Relaxed structures: GeSiO4

In GeSiO4, a fraction x of the Ge atoms was replaced by Sn. Every composition used one cell of 12 atoms with 2 of these sites, and the atoms and the lattice relaxed.

GeSiO4 (Cmmm), relaxed in rSCAN (GPAW):
{"group": "Cmmm", "cell": {"a": 6.054, "b": 6.11, "c": 2.777}, "sites": [["Ge", "2c", 0, 0.5, 0.5], ["O", "4g", 0.2028, 0.5, 0], ["O", "4j", 0, 0.1865, 0.5], ["Si", "2a", 0, 0, 0]]}
